Magnetic moments of Mg2VIr5C2 (P4/mbm)

The starting structure is that of Mg2CrIr5B2 (P4/mbm), with Cr replaced by V, and B replaced by C.

Method
VASP relaxed the atoms and the lattice in PBE, with PBE PAW potentials (C, Mg, V_pv, Ir), a 520 eV cutoff, Gaussian smearing of 0.1 eV and 3×3×9 k-points along the computed cell's own vectors. The spins are collinear and spin–orbit coupling is left out, so no moment has an orbital part. An atom's moment is the part within a sphere round it, so the atoms' moments needn't add up to the cell's. In a test, a search of spin orders like the one below ended with antiparallel spins for three in four known antiferromagnets, and with parallel ones for seven in eight ferromagnets.

Computing times, on virtual CPUs of a shared server
Method | k-points | Work | Runs | Total CPU time
PBE (VASP) | 3×3×9 | 1 cell of 20 atoms, relaxed | 7 | 1.8 h
A total includes any relaxation, mostly from another method's geometry, and further runs for band edges, spin states, other properties or references, whose cells and meshes can differ.

A machine-learned potential finds that the relaxed structure, once disturbed, distorts and gains about 56 meV per atom or more. The PBE formation energy is against the pure elements, each relaxed by the same method, and has no fitted corrections. In a test on known compounds, such values lay typically 0.05 eV per atom from measured enthalpies, and over 0.18 in one case of ten. It doesn't show whether the crystal is stable against other compounds.

Structure
The crystal is tetragonal, P4/mbm (No. 127), with a = 9.477 Å, c = 2.927 Å. These and the sites are of the conventional cell, and the computed one has 20 atoms.

Element | Site | Position | Spin moment in PBE (μB)
C | 4g | 0.1214, 0.3786, 0 | 0.00
Mg | 4g | 0.3204, 0.1796, 0 | 0.00
V | 2a | 0, 0, 0 | 0.11
Ir | 2c | 0, 1/2, 1/2 | 0.00
Ir | 8j | 0.0702, 0.2224, 1/2 | 0.00

Results
Net spin moment of the 20-atom cell: PBE gives 0.25 μB
Formation energy: PBE gives 0.017 eV/atom
Volume: PBE gives 13.14 Å³ per atom

In PBE the state given has parallel spins, and no gap or one of under 0.1 eV. Its spins started with sizes of 2.5 μB on V. The crystal was first relaxed from a start with parallel spins, and one other pattern of signs was then tried at that geometry. The first state is the one given. The other had no atom with a moment of 0.1 μB or more, with a net moment of 0.00 μB for this cell, and lay within 1 meV per atom of V of it, above or below. So small a difference leaves the true order open. The relaxation kept the symmetry of the atoms and their starting spins. Any distortions of under 0.02 Å were then averaged out.